Relaxed structures: CdZnSn2O6

One point defect at a time was put into CdZnSn2O6: Sn-on-Zn antisite; Cd vacancy. The perfect cell has 40 atoms. Its lattice was held, and the atoms relaxed.

A neutral Sn-on-Zn antisite in CdZnSn2O6 (R3), 40-atom cell, relaxed in PBEsol (VASP):
{"group": "R3", "cell": {"a": 10.83, "c": 14.416}, "sites": [["Cd", "3a", 0, 0, 0.6316], ["Cd", "9b", 0.0089, 0.5058, 0.629], ["O", "9b", 0.0012, 0.8466, 0.7563], ["O", "9b", 0.0111, 0.6994, 0.5826], ["O", "9b", 0.0113, 0.1482, 0.2456], ["O", "9b", 0.0121, 0.8308, 0.0873], ["O", "9b", 0.0124, 0.3347, 0.0888], ["O", "9b", 0.0134, 0.1989, 0.5821], ["O", "9b", 0.1615, 0.6776, 0.0874], ["O", "9b", 0.1789, 0.0357, 0.9175], ["Sn", "3a", 0, 0, 0.1389], ["Sn", "3a", 0, 0, 0.3571], ["Sn", "3a", 0, 0, 0.8472], ["Sn", "9b", 0.0013, 0.4993, 0.8485], ["Sn", "9b", 0.168, 0.8318, 0.4854], ["Zn", "9b", 0.0034, 0.5006, 0.3647]]}

A neutral Cd vacancy in CdZnSn2O6 (R3), 40-atom cell, spin-polarized, relaxed in PBEsol (VASP):
{"group": "R3", "cell": {"a": 10.83, "c": 14.416}, "sites": [["Cd", "9b", 0.004, 0.5007, 0.6325], ["O", "9b", 0.0012, 0.347, 0.7539], ["O", "9b", 0.0099, 0.8304, 0.0898], ["O", "9b", 0.0134, 0.6976, 0.5835], ["O", "9b", 0.0164, 0.2063, 0.583], ["O", "9b", 0.0172, 0.1524, 0.2488], ["O", "9b", 0.1633, 0.1604, 0.7557], ["O", "9b", 0.1685, 0.6807, 0.0896], ["O", "9b", 0.1744, 0.0283, 0.91], ["Sn", "3a", 0, 0, 0.1491], ["Sn", "3a", 0, 0, 0.833], ["Sn", "9b", 0.0021, 0.5004, 0.1504], ["Sn", "9b", 0.1669, 0.3347, 0.1839], ["Zn", "3a", 0, 0, 0.3644], ["Zn", "9b", 0.0114, 0.5056, 0.3602]]}
